Relaxed structures: HgS

In HgS, one Hg atom in 16 was replaced by Zn, Te or Bi. All runs used one cell of 32 atoms, in which the atoms and the lattice relaxed.

HgS (F-43m), relaxed in HISS:
{"group": "F-43m", "cell": {"a": 5.879}, "sites": [["Hg", "4a", 0, 0, 0], ["S", "4c", 0.25, 0.25, 0.25]]}

Zn substituting for Hg in HgS (F-43m), 1 in 16, relaxed in r2SCAN:
{"group": "I-43m", "cell": {"a": 11.785}, "sites": [["Hg", "6b", 0, 0, 0.5], ["Hg", "24g", 0.0009, 0.2468, 0.7532], ["S", "8c", 0.1155, 0.1155, 0.8845], ["S", "24g", 0.1241, 0.3736, 0.6264], ["Zn", "2a", 0, 0, 0]]}

Zn substituting for Hg in HgS (F-43m), 1 in 16, relaxed in PBEsol:
{"group": "I-43m", "cell": {"a": 11.684}, "sites": [["Hg", "6b", 0, 0, 0.5], ["Hg", "24g", 0.0006, 0.2469, 0.7531], ["S", "8c", 0.1159, 0.1159, 0.8841], ["S", "24g", 0.124, 0.3736, 0.6264], ["Zn", "2a", 0, 0, 0]]}

Zn substituting for Hg in HgS (F-43m), 1 in 16, relaxed in HSE06:
{"group": "I-43m", "cell": {"a": 11.776}, "sites": [["Hg", "6b", 0, 0, 0.5], ["Hg", "24g", 0.0003, 0.2471, 0.7529], ["S", "8c", 0.1166, 0.1166, 0.8834], ["S", "24g", 0.1241, 0.3737, 0.6263], ["Zn", "2a", 0, 0, 0]]}

Zn substituting for Hg in HgS (F-43m), 1 in 16, relaxed in HISS:
{"group": "I-43m", "cell": {"a": 11.692}, "sites": [["Hg", "6b", 0, 0, 0.5], ["Hg", "24g", 0.0006, 0.2472, 0.7528], ["S", "8c", 0.1166, 0.1166, 0.8834], ["S", "24g", 0.1242, 0.3738, 0.6262], ["Zn", "2a", 0, 0, 0]]}

Te substituting for Hg in HgS (F-43m), 1 in 16, relaxed in r2SCAN:
32
Lattice="-5.9503 -5.9668 -5.8889 -6.0282 -6.0356 6.0356 -5.8724 5.9577 -5.9577" pbc="T T T"
S -10.273 -1.621 -10.219
Hg -11.818 -3.113 -8.728
S -7.516 4.304 -7.539
S -10.362 -4.574 -7.266
Hg -8.846 -2.925 -6.012
Hg -5.984 -0.068 -5.871
Hg -11.982 -6.044 -5.796
Te -6.473 -6.454 -5.386
S -10.41 -7.464 -4.376
S -13.376 -4.448 -4.383
S -10.322 -1.487 -4.415
S -7.381 1.508 -4.439
S -7.594 -4.37 -4.22
Hg -11.754 -2.972 -2.971
Hg -5.803 -2.902 -2.979
Hg -14.828 -5.876 -2.895
Hg -8.917 0.149 -2.911
Hg -11.77 -8.993 -2.848
Hg -9.07 -5.974 -2.758
S -4.58 -4.564 -1.456
S -7.426 -1.491 -1.503
S -13.415 -7.504 -1.436
S -7.459 -7.47 -1.424
S -10.5 -10.499 -1.341
S -10.53 -4.495 -1.309
Hg -8.995 -8.998 -0.064
Hg -8.877 -2.979 -0.075
Hg -3.119 -3.115 0.022
Hg -6.061 -6.038 0.153
S -10.4 -7.494 1.571
S -7.464 -4.437 1.553
Hg -8.924 -5.897 3.009

Te substituting for Hg in HgS (F-43m), 1 in 16, relaxed in PBEsol:
32
Lattice="-5.9011 -5.9078 -5.8421 -5.9668 -5.9709 5.9709 -5.8354 5.9052 -5.9052" pbc="T T T"
S -10.178 -1.614 -10.121
Hg -11.767 -3.06 -8.675
S -10.283 -4.503 -7.231
Hg -8.794 -2.879 -5.955
Hg -11.852 -5.957 -5.778
Hg -5.907 -0.031 -5.843
Te -6.403 -6.385 -5.35
S -13.267 -4.404 -4.36
S -10.251 -1.465 -4.38
S -7.335 1.485 -4.403
S -10.335 -7.391 -4.344
S -7.533 -4.319 -4.202
Hg -11.683 -2.949 -2.955
Hg -14.696 -5.837 -2.878
Hg -5.781 -2.872 -2.943
Hg -8.858 0.133 -2.884
Hg -11.685 -8.912 -2.823
Hg -8.971 -5.929 -2.769
S -1.632 -1.625 -1.573
S -4.515 -4.499 -1.452
S -7.366 -1.466 -1.489
S -13.287 -7.421 -1.427
S -7.401 -7.394 -1.406
S -10.42 -10.41 -1.325
S -10.416 -4.441 -1.328
Hg -8.924 -8.914 -0.055
Hg -8.795 -2.949 -0.056
Hg -3.07 -3.057 0.037
Hg -5.973 -5.955 0.11
S -10.317 -7.417 1.544
S -7.386 -4.4 1.528
Hg -8.86 -5.842 2.958

Te substituting for Hg in HgS (F-43m), 1 in 16, relaxed in HSE06:
32
Lattice="-5.9363 -5.9735 -5.8957 -6.0139 -6.0326 6.0326 -5.8586 5.9548 -5.9548" pbc="T T T"
S -10.276 -1.625 -10.229
Hg -11.831 -3.108 -8.746
S -7.488 4.292 -7.53
S -10.325 -4.552 -7.302
Hg -8.828 -2.935 -5.972
Hg -5.936 -0.026 -5.908
Hg -11.915 -6.014 -5.84
Te -6.449 -6.446 -5.408
S -10.399 -7.462 -4.391
S -13.354 -4.485 -4.387
S -10.325 -1.496 -4.416
S -7.364 1.484 -4.437
S -7.566 -4.382 -4.217
Hg -11.764 -2.995 -2.983
Hg -5.827 -2.897 -2.963
Hg -11.784 -8.99 -2.864
Hg -14.803 -5.922 -2.885
Hg -8.904 0.095 -2.911
Hg -9.022 -6.015 -2.788
S -4.537 -4.532 -1.461
S -7.418 -1.494 -1.473
S -10.423 -10.444 -1.409
S -13.383 -7.51 -1.417
S -7.441 -7.475 -1.41
S -10.473 -4.497 -1.348
Hg -8.982 -9.001 -0.021
Hg -8.867 -2.995 -0.036
Hg -6.014 -6.005 0.101
Hg -3.086 -3.092 0.057
S -10.402 -7.497 1.571
S -7.447 -4.463 1.552
Hg -8.906 -5.941 3.01

Te substituting for Hg in HgS (F-43m), 1 in 16, relaxed in HISS:
32
Lattice="-5.9015 -5.9308 -5.8606 -5.9715 -5.9846 5.9846 -5.8315 5.9145 -5.9145" pbc="T T T"
S -10.211 -1.618 -10.158
Hg -11.786 -3.088 -8.688
S -7.451 4.268 -7.484
S -10.265 -4.512 -7.264
Hg -8.779 -2.912 -5.934
Hg -5.893 -0.018 -5.877
Hg -11.83 -5.961 -5.815
Te -6.404 -6.408 -5.368
S -10.34 -7.407 -4.369
S -13.272 -4.45 -4.37
S -10.268 -1.484 -4.395
S -7.323 1.47 -4.414
S -7.521 -4.346 -4.199
Hg -11.706 -2.971 -2.969
Hg -11.737 -8.924 -2.852
Hg -14.71 -5.875 -2.879
Hg -5.804 -2.876 -2.944
Hg -8.861 0.084 -2.897
Hg -8.969 -5.977 -2.775
S -4.503 -4.495 -1.46
S -7.37 -1.475 -1.465
S -10.345 -10.352 -1.424
S -13.303 -7.445 -1.414
S -7.393 -7.415 -1.401
S -10.405 -4.456 -1.35
Hg -8.931 -8.933 -0.015
Hg -8.809 -2.966 -0.04
Hg -5.963 -5.953 0.088
Hg -3.068 -3.07 0.061
S -7.401 -4.431 1.53
S -10.338 -7.435 1.554
Hg -8.849 -5.896 2.981

Bi substituting for Hg in HgS (F-43m), 1 in 16, relaxed in r2SCAN:
{"group": "I-43m", "cell": {"a": 11.956}, "sites": [["Bi", "2a", 0, 0, 0], ["Hg", "6b", 0, 0, 0.5], ["Hg", "24g", 0.0037, 0.2543, 0.2543], ["S", "8c", 0.1314, 0.1314, 0.8686], ["S", "24g", 0.1242, 0.1242, 0.375]]}

Bi substituting for Hg in HgS (F-43m), 1 in 16, relaxed in PBEsol:
{"group": "I-43m", "cell": {"a": 11.847}, "sites": [["Bi", "2a", 0, 0, 0], ["Hg", "6b", 0, 0, 0.5], ["Hg", "24g", 0.0039, 0.2538, 0.2538], ["S", "8c", 0.1321, 0.1321, 0.8679], ["S", "24g", 0.1244, 0.1244, 0.3753]]}

Bi substituting for Hg in HgS (F-43m), 1 in 16, relaxed in r2SCAN+SOC:
{"group": "I-43m", "cell": {"a": 11.912}, "sites": [["Bi", "2a", 0, 0, 0], ["Hg", "6b", 0, 0, 0.5], ["Hg", "24g", 0.0038, 0.2541, 0.2541], ["S", "8c", 0.1326, 0.1326, 0.8674], ["S", "24g", 0.1242, 0.1242, 0.3751]]}
